Computed properties of MgCd5Se5Te (Cm)

The starting structure is that of CdSe (F-43m), with 1/6 of the Se replaced by Te and 1/6 of the Cd replaced by Mg in one ordered arrangement.

Method
VASP relaxed the cell in PBEsol, with PBE PAW potentials (Mg, Se, Cd, Te), a 450 eV cutoff, Gaussian smearing of 0.02 eV. That geometry also served for the hybrid HSE06@PBE (GPAW). A copy was also relaxed with the machine-learned potential PET-MAD-S 1.6.

Computing times, on virtual CPUs of a shared server
Method | k-points | One run
PBEsol (VASP) | 6×6×2 | not given
GLLB-SC (GPAW) | 6×6×2 | 4.7 min on 2 CPUs
HSE06@PBE (GPAW) | 3×3×1 | 2 min on 4 CPUs
PET-MAD-S 1.6 | n/a | under 1 s on 1 CPU
One run is the wall time to compute the 12-atom cell from scratch, at fixed geometry with those k-points, plus any analysis of its bands, orbitals and charges, which differs between methods.

Spin-orbit coupling is left out of the properties listed below, though the crystal holds Te.

Structure
Monoclinic, Cm (No. 8), with a = 14.376 Å, b = 4.348 Å, c = 12.209 Å, β = 115.1°
Mg 2a (0.3316, 0, 0.6664)
Se 2a (0.4966, 0, 0.8639), 2a (0.8351, 0, 0.5547), 2a (0.4983, 0, 0.3812), 2a (0.8338, 0, 0.0364), 2a (0.1692, 0, 0.7068)
Cd 2a (0.9946, 0, 0.9858), 2a (0.9969, 0, 0.5043), 2a (0.6685, 0, 0.3493), 2a (0.3425, 0, 0.1642), 2a (0.6661, 0, 0.8295)
Te 2a (0.1668, 0, 0.2075)

Properties
Method | Band gap (eV) | Formation energy (eV/atom) | Volume per atom (Å³) | Bulk modulus (GPa)
PBEsol | 0.56 | −0.631 | 28.78 | n/a
HSE06@PBE | 1.42 | n/a | n/a | n/a
PET-MAD-S 1.6 | n/a | −0.843 | 29.37 | 45

In PBEsol the gap is direct; the valence edge is mainly Te p and Se p; the conduction edge is mainly Cd s and Se s.

Stability
At 0 K, PET-MAD-S 1.6 finds no imaginary vibration in a supercell of 48 atoms.